Relaxed structures: Ni6ZnGa8

One point defect at a time was put into Ni6ZnGa8: Ga vacancy (6-fold site); Ga interstitial. The perfect cell has 30 atoms. Its lattice was held, and the atoms relaxed.

Ni6ZnGa8 (R-3), relaxed in r2SCAN+rVV10:
{"group": "R-3", "cell": {"a": 6.933, "c": 14.495}, "sites": [["Ga", "6c", 0, 0, 0.333], ["Ga", "18f", 0.0023, 0.3281, 0.1191], ["Ni", "18f", 0.0004, 0.3365, 0.9521], ["Zn", "3a", 0, 0, 0]]}

A neutral Ga vacancy (6-fold site) in Ni6ZnGa8 (R-3), 30-atom cell, relaxed in r2SCAN:
{"group": "R3", "cell": {"a": 6.961, "c": 29.068}, "sites": [["Ga", "3a", 0, 0, 0.3333], ["Ga", "3a", 0, 0, 0.6666], ["Ga", "3a", 0, 0, 0.8335], ["Ga", "9b", 0, 0.3378, 0.7747], ["Ga", "9b", 0.0037, 0.6602, 0.892], ["Ga", "9b", 0.0038, 0.6685, 0.7265], ["Ga", "9b", 0.0087, 0.3404, 0.6068], ["Ni", "9b", 0.0001, 0.6634, 0.9759], ["Ni", "9b", 0.0001, 0.3358, 0.0241], ["Ni", "9b", 0.0092, 0.339, 0.8573], ["Ni", "9b", 0.0105, 0.6693, 0.8094], ["Zn", "3a", 0, 0, 0.0001], ["Zn", "3a", 0, 0, 0.5]]}

A neutral Ga vacancy (6-fold site) in Ni6ZnGa8 (R-3), 30-atom cell, relaxed in PBEsol:
{"group": "R3", "cell": {"a": 6.945, "c": 29.015}, "sites": [["Ga", "3a", 0, 0, 0.1665], ["Ga", "3a", 0, 0, 0.3335], ["Ga", "3a", 0, 0, 0.6667], ["Ga", "9b", 0.0005, 0.3381, 0.2253], ["Ga", "9b", 0.0018, 0.6646, 0.6068], ["Ga", "9b", 0.002, 0.3255, 0.0599], ["Ga", "9b", 0.0111, 0.6738, 0.4413], ["Ni", "9b", 0.0024, 0.3335, 0.3093], ["Ni", "9b", 0.0026, 0.678, 0.8572], ["Ni", "9b", 0.0035, 0.6699, 0.3573], ["Ni", "9b", 0.0036, 0.3274, 0.8094], ["Zn", "3a", 0, 0, 0.5], ["Zn", "3a", 0, 0, 0.9998]]}

A neutral Ga vacancy (6-fold site) in Ni6ZnGa8 (R-3), 30-atom cell, relaxed in r2SCAN+rVV10:
{"group": "R3", "cell": {"a": 6.933, "c": 28.99}, "sites": [["Ga", "3a", 0, 0, 0.3333], ["Ga", "3a", 0, 0, 0.6666], ["Ga", "3a", 0, 0, 0.8335], ["Ga", "9b", 0.0031, 0.6603, 0.892], ["Ga", "9b", 0.0039, 0.6685, 0.7265], ["Ga", "9b", 0.0045, 0.3341, 0.108], ["Ga", "9b", 0.0085, 0.3403, 0.6068], ["Ni", "9b", 0.0001, 0.6635, 0.9759], ["Ni", "9b", 0.0001, 0.3357, 0.0241], ["Ni", "9b", 0.01, 0.3399, 0.8573], ["Ni", "9b", 0.0115, 0.6692, 0.8094], ["Zn", "3a", 0, 0, 0.0001], ["Zn", "3a", 0, 0, 0.5]]}

A neutral Ga interstitial in Ni6ZnGa8 (R-3), 30-atom cell, relaxed in r2SCAN:
{"group": "R3", "cell": {"a": 6.961, "c": 29.068}, "sites": [["Ga", "3a", 0, 0, 0.0108], ["Ga", "3a", 0, 0, 0.1691], ["Ga", "3a", 0, 0, 0.3375], ["Ga", "3a", 0, 0, 0.6698], ["Ga", "3a", 0, 0, 0.8255], ["Ga", "9b", 0.0033, 0.3516, 0.9447], ["Ga", "9b", 0.0043, 0.6673, 0.3961], ["Ga", "9b", 0.0099, 0.3384, 0.1101], ["Ga", "9b", 0.0254, 0.6847, 0.227], ["Ni", "9b", 0.0021, 0.3336, 0.3607], ["Ni", "9b", 0.0035, 0.3198, 0.861], ["Ni", "9b", 0.0037, 0.6675, 0.8114], ["Ni", "9b", 0.01, 0.6671, 0.6449], ["Zn", "3a", 0, 0, 0.5025], ["Zn", "3a", 0, 0, 0.9171]]}

A neutral Ga interstitial in Ni6ZnGa8 (R-3), 30-atom cell, relaxed in PBEsol:
{"group": "R3", "cell": {"a": 6.945, "c": 29.015}, "sites": [["Ga", "3a", 0, 0, 0.1754], ["Ga", "3a", 0, 0, 0.3305], ["Ga", "3a", 0, 0, 0.6623], ["Ga", "3a", 0, 0, 0.8306], ["Ga", "3a", 0, 0, 0.9889], ["Ga", "9b", 0.0007, 0.6724, 0.2705], ["Ga", "9b", 0.0053, 0.3448, 0.2233], ["Ga", "9b", 0.0085, 0.6484, 0.1062], ["Ga", "9b", 0.0186, 0.3378, 0.3886], ["Ni", "9b", 0.0003, 0.3355, 0.9727], ["Ni", "9b", 0.0004, 0.6771, 0.0216], ["Ni", "9b", 0.0006, 0.6703, 0.8551], ["Ni", "9b", 0.0183, 0.348, 0.8057], ["Zn", "3a", 0, 0, 0.0834], ["Zn", "3a", 0, 0, 0.4974]]}

A neutral Ga interstitial in Ni6ZnGa8 (R-3), 30-atom cell, relaxed in r2SCAN+rVV10:
{"group": "R3", "cell": {"a": 6.933, "c": 28.99}, "sites": [["Ga", "3a", 0, 0, 0.0111], ["Ga", "3a", 0, 0, 0.1692], ["Ga", "3a", 0, 0, 0.3375], ["Ga", "3a", 0, 0, 0.6698], ["Ga", "3a", 0, 0, 0.8254], ["Ga", "9b", 0.0033, 0.3518, 0.9447], ["Ga", "9b", 0.0045, 0.6675, 0.3961], ["Ga", "9b", 0.0099, 0.3383, 0.1101], ["Ga", "9b", 0.0254, 0.6847, 0.227], ["Ni", "9b", 0.0022, 0.3335, 0.3607], ["Ni", "9b", 0.0034, 0.3196, 0.861], ["Ni", "9b", 0.0036, 0.6673, 0.8114], ["Ni", "9b", 0.0104, 0.6671, 0.6449], ["Zn", "3a", 0, 0, 0.5025], ["Zn", "3a", 0, 0, 0.9172]]}
